Relaxed structures: YHf4Ru5

Films of YHf4Ru5 with (110) faces were cut to different thicknesses. Each has the bulk's composition, and bare surfaces. The in-plane lattice was held at the bulk's, and all atoms relaxed.

YHf4Ru5 (P4/mmm), relaxed in PBEsol:
{"group": "P4/mmm", "cell": {"a": 3.231, "c": 16.285}, "sites": [["Hf", "2g", 0, 0, 0.204], ["Hf", "2g", 0, 0, 0.4015], ["Ru", "1d", 0.5, 0.5, 0.5], ["Ru", "2h", 0.5, 0.5, 0.1128], ["Ru", "2h", 0.5, 0.5, 0.3055], ["Y", "1a", 0, 0, 0]]}

The (110) surface of YHf4Ru5 (P4/mmm), 4.6 Å film, relaxed in r2SCAN:
20
Lattice="16.4119 0 0 0 4.6019 0 0 0 15.2846" pbc="T T F"
Y 0 2.301 6.337
Hf 3.377 2.301 6.537
Hf 6.598 2.301 6.534
Hf 9.814 2.301 6.534
Hf 13.035 2.301 6.537
Ru 1.873 0 6.679
Ru 5.012 0 6.663
Ru 8.206 0 6.67
Ru 11.4 0 6.663
Ru 14.539 0 6.679
Ru 1.873 2.301 8.605
Ru 5.012 2.301 8.621
Ru 8.206 2.301 8.615
Ru 11.4 2.301 8.621
Ru 14.539 2.301 8.605
Hf 3.377 0 8.747
Hf 13.035 0 8.747
Hf 6.598 0 8.751
Hf 9.814 0 8.751
Y 0 0 8.948

The (110) surface of YHf4Ru5 (P4/mmm), 4.6 Å film, relaxed in PBEsol:
20
Lattice="16.2845 0 0 0 4.5692 0 0 0 15.2846" pbc="T T F"
Y 0 2.285 6.344
Hf 3.345 2.285 6.533
Hf 6.544 2.285 6.533
Hf 9.74 2.285 6.533
Hf 12.94 2.285 6.533
Ru 1.841 0 6.699
Ru 4.966 0 6.675
Ru 8.142 0 6.682
Ru 11.319 0 6.675
Ru 14.444 0 6.699
Ru 1.841 2.285 8.585
Ru 4.966 2.285 8.61
Ru 8.142 2.285 8.602
Ru 11.319 2.285 8.61
Ru 14.444 2.285 8.585
Hf 3.345 0 8.752
Hf 6.544 0 8.752
Hf 9.74 0 8.752
Hf 12.94 0 8.752
Y 0 0 8.941

The (110) surface of YHf4Ru5 (P4/mmm), 6.9 Å film, relaxed in r2SCAN:
30
Lattice="16.4119 0 0 0 4.6019 0 0 0 17.5692" pbc="T T F"
Y 0 2.301 6.199
Hf 6.602 2.301 6.52
Hf 9.81 2.301 6.52
Ru 1.894 0 6.57
Ru 5.004 0 6.634
Ru 8.206 0 6.638
Ru 11.408 0 6.634
Ru 14.517 0 6.57
Hf 3.368 2.301 6.565
Hf 13.044 2.301 6.565
Y 0 0 8.785
Hf 3.341 0 8.785
Hf 6.597 0 8.785
Hf 9.815 0 8.785
Hf 13.071 0 8.785
Ru 1.807 2.301 8.785
Ru 5.012 2.301 8.785
Ru 8.206 2.301 8.785
Ru 11.4 2.301 8.785
Ru 14.605 2.301 8.785
Ru 5.004 0 10.935
Ru 8.206 0 10.931
Ru 11.408 0 10.935
Ru 1.894 0 10.999
Ru 14.517 0 10.999
Hf 3.368 2.301 11.005
Hf 6.602 2.301 11.049
Hf 9.81 2.301 11.049
Hf 13.044 2.301 11.005
Y 0 2.301 11.37

The (110) surface of YHf4Ru5 (P4/mmm), 6.9 Å film, relaxed in PBEsol:
30
Lattice="16.2845 0 0 0 4.5692 0 0 0 17.5692" pbc="T T F"
Y 0 2.285 6.218
Hf 6.548 2.285 6.528
Hf 9.737 2.285 6.528
Ru 1.866 0 6.595
Ru 4.96 0 6.646
Ru 11.325 0 6.646
Ru 14.419 0 6.595
Hf 3.333 2.285 6.574
Hf 12.951 2.285 6.574
Ru 8.142 0 6.651
Y 0 0 8.785
Hf 3.311 0 8.785
Hf 6.543 0 8.785
Hf 9.741 0 8.785
Hf 12.974 0 8.785
Ru 1.774 2.285 8.785
Ru 4.968 2.285 8.785
Ru 8.142 2.285 8.785
Ru 11.317 2.285 8.785
Ru 14.511 2.285 8.785
Ru 4.96 0 10.923
Ru 8.142 0 10.919
Ru 11.325 0 10.923
Ru 1.866 0 10.974
Ru 14.419 0 10.974
Hf 3.333 2.285 10.995
Hf 6.548 2.285 11.041
Hf 9.737 2.285 11.041
Hf 12.951 2.285 10.995
Y 0 2.285 11.352

The (110) surface of YHf4Ru5 (P4/mmm), 9.1 Å film, relaxed in r2SCAN:
40
Lattice="16.4119 0 0 0 4.6019 0 0 0 19.8538" pbc="T T F"
Y 0 2.301 6.149
Hf 6.6 2.301 6.531
Hf 9.812 2.301 6.531
Ru 1.91 0 6.558
Ru 14.502 0 6.558
Hf 3.382 2.301 6.56
Hf 13.03 2.301 6.56
Ru 5.012 0 6.664
Ru 8.206 0 6.667
Ru 11.4 0 6.664
Y 0 0 8.685
Ru 1.812 2.301 8.745
Ru 14.6 2.301 8.745
Hf 3.328 0 8.779
Hf 6.588 0 8.775
Hf 9.824 0 8.775
Hf 13.084 0 8.779
Ru 5 2.301 8.785
Ru 8.206 2.301 8.783
Ru 11.412 2.301 8.785
Ru 1.812 0 11.109
Ru 5 0 11.069
Ru 8.206 0 11.071
Ru 11.412 0 11.069
Ru 14.6 0 11.109
Hf 3.328 2.301 11.075
Hf 6.588 2.301 11.079
Hf 9.824 2.301 11.079
Hf 13.084 2.301 11.075
Y 0 2.301 11.169
Ru 5.012 2.301 13.19
Ru 8.206 2.301 13.187
Ru 11.4 2.301 13.19
Hf 3.382 0 13.294
Hf 6.6 0 13.323
Hf 9.812 0 13.323
Hf 13.03 0 13.294
Ru 1.91 2.301 13.295
Ru 14.502 2.301 13.295
Y 0 0 13.705

The (110) surface of YHf4Ru5 (P4/mmm), 9.1 Å film, relaxed in PBEsol:
40
Lattice="16.2845 0 0 0 4.5692 0 0 0 19.8538" pbc="T T F"
Y 0 2.285 6.183
Hf 6.546 2.285 6.544
Hf 9.738 2.285 6.544
Ru 1.878 0 6.595
Ru 14.406 0 6.595
Hf 3.347 2.285 6.576
Hf 12.938 2.285 6.576
Ru 4.966 0 6.683
Ru 8.142 0 6.685
Ru 11.318 0 6.683
Y 0 0 8.699
Hf 3.299 0 8.788
Hf 6.536 0 8.781
Hf 9.748 0 8.781
Hf 12.985 0 8.788
Ru 1.784 2.285 8.751
Ru 4.956 2.285 8.789
Ru 8.142 2.285 8.787
Ru 11.329 2.285 8.789
Ru 14.501 2.285 8.751
Ru 1.784 0 11.103
Ru 4.956 0 11.065
Ru 8.142 0 11.067
Ru 11.329 0 11.065
Ru 14.501 0 11.103
Hf 3.299 2.285 11.066
Hf 6.536 2.285 11.073
Hf 9.748 2.285 11.073
Hf 12.985 2.285 11.066
Y 0 2.285 11.155
Ru 4.966 2.285 13.171
Ru 8.142 2.285 13.168
Ru 11.318 2.285 13.171
Hf 3.347 0 13.278
Hf 6.546 0 13.31
Hf 9.738 0 13.31
Hf 12.938 0 13.278
Ru 1.878 2.285 13.259
Ru 14.406 2.285 13.259
Y 0 0 13.671
